Crystal record: Hf2NCl (P-6m2)

This crystal was modelled from Ti2NCl (P-6m2; itself made from TiS by substitution) by replacing Ti by Hf.

Structure relaxed by PBE in the program VASP. Relaxed separately: the machine-learned potential PET-OMat-S.

Computing times, on virtual CPUs of a shared server
Method | k-points | One run
PBE (VASP) | 14×14×6 | 1.9 min on 1 CPU
r2SCAN (VASP) | 14×14×6 | 3.3 min on 1 CPU
PET-OMat-S | n/a | under 1 s on 1 CPU
One run is the wall time to compute the 4-atom cell from scratch, at fixed geometry with those k-points, plus any analysis of its bands, orbitals and charges, which differs between methods.

The density of states is a broadened average over interpolated bands, and can be 20% or more from the value at the Fermi level itself. The Fermi velocity is from interpolated bands, which at times puts it 10 to 20% too low.

{"space_group": "P-6m2 (No. 187)", "abc_angstrom": [3.097, 3.097, 7.124], "angles": [90, 90, 120], "sites": [["N", "1d", 0.3333, 0.6667, 0.5], ["Cl", "1a", 0, 0, 0], ["Hf", "2i", 0.6667, 0.3333, 0.2946]]}

Property | PBE | PET-OMat-S
Formation energy (eV/atom) | −0.926 | −1.030
Volume per atom (Å³) | 14.80 | 14.87
Bulk modulus (GPa) | n/a | 125
Density of states at E_F (states/eV per atom) | 0.31 | n/a
Mean Fermi velocity (10⁵ m/s) | 4.3 | n/a

It has no band gap in PBE, and the states at the Fermi level are mainly Hf d.

At 0 K, PET-OMat-S finds no imaginary vibration in a supercell of 64 atoms.